Relaxed structures: In5S7

Films of In5S7 with (110) faces were cut to different thicknesses. Each has the bulk's composition, and bare surfaces. The in-plane lattice was held at the bulk's, and all atoms relaxed.

In5S7 (C2/m), relaxed in PBEsol:
{"group": "C2/m", "cell": {"a": 12.565, "b": 3.767, "c": 11.336, "beta": 99.14}, "sites": [["In", "2a", 0, 0, 0], ["In", "4i", 0.1232, 0.5, 0.4329], ["In", "4i", 0.1947, 0.5, 0.8472], ["S", "2c", 0, 0, 0.5], ["S", "4i", 0.056, 0, 0.7984], ["S", "4i", 0.1546, 0.5, 0.0698], ["S", "4i", 0.2412, 0, 0.3604]]}

The (110) surface of In5S7 (C2/m), 3.6 Å film, relaxed in r2SCAN:
12
Lattice="11.4687 0.1323 0 -0.9259 6.5753 0 0 0 15.7144" pbc="T T F"
S 1.02 4.406 6.139
S 10.912 1 6.333
S 8.474 3.914 6.859
In 2.587 6.045 7.176
In 1.054 2.415 7.582
S 4.796 5.53 7.857
In 10.53 5.596 7.857
In 9.463 2.07 8.132
In 7.004 5.015 8.538
S 2.044 0.571 8.856
S -0.394 3.486 9.381
S 8.572 6.655 9.575

The (110) surface of In5S7 (C2/m), 3.6 Å film, relaxed in PBEsol:
12
Lattice="11.3361 -0.0063 0 -0.9935 6.4835 0 0 0 15.7144" pbc="T T F"
S 0.905 4.371 6.078
S 10.719 0.842 6.33
S 8.318 3.697 6.893
In 2.492 5.956 7.155
In 1.006 2.399 7.53
S 4.675 5.387 7.857
In 10.343 5.384 7.857
In 9.337 1.891 8.185
In 6.858 4.817 8.559
S 2.026 0.593 8.822
S -0.376 3.448 9.384
S 8.445 6.403 9.636

The (110) surface of In5S7 (C2/m), 7.2 Å film, relaxed in r2SCAN:
24
Lattice="11.4687 0.1323 0 -0.9259 6.5753 0 0 0 19.3165" pbc="T T F"
S 11.065 1.444 6.354
In 4.894 0.803 6.662
S 6.788 2.657 6.825
S 0.873 4.536 6.929
In 8.857 1.565 7.477
In 10.461 5.922 7.626
S 4.429 5.386 8.094
In 0.687 2.689 8.528
S 8.129 5.902 8.555
S 3.649 1.859 8.68
In 5.71 3.36 9.091
S 9.695 2.956 9.476
S 0.81 0.418 9.841
In 3.868 6.589 10.225
S 6.855 1.515 10.636
In 9.817 0.685 10.788
S 1.449 4.047 10.761
S 5.15 4.563 11.223
In 10.587 4.16 11.69
In 1.647 1.809 11.839
S 8.706 5.414 12.387
S 3.716 0.717 12.491
In 5.611 2.571 12.654
S 10.909 2.062 12.963

The (110) surface of In5S7 (C2/m), 7.2 Å film, relaxed in PBEsol:
24
Lattice="11.3361 -0.0063 0 -0.9935 6.4835 0 0 0 19.3165" pbc="T T F"
S 10.937 1.259 6.39
In 4.773 0.727 6.707
S 6.683 2.543 6.806
S 0.831 4.495 6.926
In 8.724 1.412 7.488
In 10.235 5.636 7.67
S 4.251 5.209 8.098
In 0.707 2.626 8.513
S 7.896 5.661 8.577
S 3.562 1.796 8.729
In 5.685 3.286 9.086
S 9.588 2.833 9.439
S 0.756 0.363 9.878
In 3.666 6.394 10.231
S 6.783 1.4 10.588
S 1.455 4.019 10.739
In 9.638 0.57 10.803
S 5.1 4.471 11.218
In 10.452 4.037 11.646
In 1.62 1.784 11.829
S 8.52 5.185 12.39
S 3.661 0.654 12.51
In 5.572 2.469 12.609
S 10.743 1.931 12.927

The (110) surface of In5S7 (C2/m), 10.8 Å film, relaxed in r2SCAN:
36
Lattice="11.4687 0.1323 0 -0.9259 6.5753 0 0 0 22.9186" pbc="T T F"
S 11.264 1.534 6.494
In 2.768 6.569 6.491
S 6.704 2.639 6.658
S 0.84 4.667 7.004
In 8.847 1.796 7.286
In 10.378 5.988 7.811
S 4.527 5.398 8.065
S 7.946 6.05 8.313
S 3.361 1.609 8.647
In 0.851 2.684 8.587
In 5.426 3.167 8.753
S 9.771 3.063 9.311
S 0.424 0.08 10.192
In 3.908 6.419 10.211
S 6.72 1.631 10.523
In 9.302 0.737 10.564
S 1.402 3.604 10.905
S 4.783 4.419 11.459
In 10.517 4.485 11.459
S 8.164 5.234 12.013
S 3.772 0.631 12.396
In 1.189 1.526 12.355
S 10.068 2.182 12.726
In 5.658 2.419 12.707
S -0.205 5.775 13.608
In 4.14 5.672 14.165
S 7.131 0.654 14.272
In 8.715 6.154 14.331
S 1.62 2.788 14.606
S 5.039 3.44 14.854
In 10.657 2.983 15.107
In 1.645 0.467 15.632
S 8.726 4.171 15.915
S 2.862 6.199 16.261
S 10.697 0.861 16.425
In 6.798 2.269 16.428

The (110) surface of In5S7 (C2/m), 10.8 Å film, relaxed in PBEsol:
36
Lattice="11.3361 -0.0063 0 -0.9935 6.4835 0 0 0 22.9186" pbc="T T F"
In 3.661 0.01 6.545
S 11.05 1.33 6.507
S 6.515 2.436 6.684
S 0.761 4.569 6.987
In 8.654 1.582 7.32
In 10.145 5.694 7.833
S 4.45 5.304 8.061
S 7.715 5.754 8.36
In 0.764 2.61 8.601
S 3.263 1.539 8.713
In 5.323 3.084 8.8
S 9.59 2.901 9.305
S 0.394 0.114 10.184
In 3.749 6.269 10.203
S 6.641 1.551 10.532
In 9.155 0.563 10.579
S 1.364 3.612 10.876
S 4.676 4.293 11.459
In 10.344 4.29 11.459
S 7.988 4.974 12.042
In 1.19 1.54 12.34
S 3.704 0.552 12.386
S 9.951 1.989 12.734
In 5.603 2.317 12.716
S -0.239 5.685 13.613
In 4.028 5.502 14.118
S 7.082 0.564 14.206
In 8.587 5.976 14.318
S 1.637 2.832 14.559
S 4.901 3.282 14.858
In 10.542 2.886 15.086
In 1.691 0.521 15.599
S 8.591 4.017 15.931
S 2.836 6.15 16.234
S 10.631 0.767 16.412
In 6.684 2.093 16.373
